Tetragonal PdPt5Sn2 from first principles

PdPt5Sn2 was derived from Pt3Sn (Pm-3m) by replacing 16.7% of the Pt by Pd in an ordered pattern.

We optimised the atoms and lattice with plane-wave r2SCAN in our DFT code, keeping the symmetry. For comparison we relaxed it with PBEsol (our DFT code), the machine-learned potential SevenNet-0 and optB88-vdW (VASP).

Computing times, on virtual CPUs of a shared AMD EPYC server
Method | k-points | One run
r2SCAN (our DFT code) | 9×9×9 | 89 s on 1 CPU
PBEsol (our DFT code) | 9×9×9 | 47 s on 1 CPU
optB88-vdW (VASP) | 9×9×9 | not given
revTPSS (VASP) | 9×9×9 | not given
SevenNet-0 | n/a | under 1 s on 1 CPU
One run is the wall time to compute the 8-atom cell from scratch, at fixed geometry with those k-points, plus any analysis of its bands, orbitals and charges, which differs between methods.

The density of states is a broadened average over interpolated bands, and can be 20% or more from the value at the Fermi level itself.

Property | Method and value
Formation energy (eV/atom) | r2SCAN gives −0.427, PBEsol gives −0.439, SevenNet-0 gives −0.385, optB88-vdW gives −0.402
Volume per atom (Å³) | r2SCAN gives 16.24, PBEsol gives 16.00, SevenNet-0 gives 16.73, optB88-vdW gives 16.74
Bulk modulus (GPa) | PBEsol gives 223, SevenNet-0 gives 178
Density of states within 0.4 eV of E_F (states/eV per atom) | r2SCAN gives 0.31, PBEsol gives 0.33, optB88-vdW gives 0.35
Shear modulus (GPa) | PBEsol gives 72, SevenNet-0 gives 28
Debye temperature from elasticity (K) | PBEsol gives 273, SevenNet-0 gives 174

It has no band gap in r2SCAN, and the states at the Fermi level are mainly Pt d.

At 0 K, r2SCAN finds no imaginary vibration at the zone centre, though SevenNet-0 finds a vibration that is very soft or unstable. Its r2SCAN energy of mixing from Pt3Sn and Pd3Sn in the Pm-3m structure is −15 meV/atom.

data_PdPt5Sn2
_symmetry_space_group_name_H-M 'I4/mmm'
_symmetry_Int_Tables_number 139
_cell_length_a 5.682
_cell_length_b 5.682
_cell_length_c 8.048
_cell_angle_alpha 90
_cell_angle_beta 90
_cell_angle_gamma 90
loop_
_atom_site_label
_atom_site_fract_x
_atom_site_fract_y
_atom_site_fract_z
Sn1 0 0.5 0
Pd1 0 0 0.5
Pt1 0 0 0
Pt2 0.25 0.25 0.25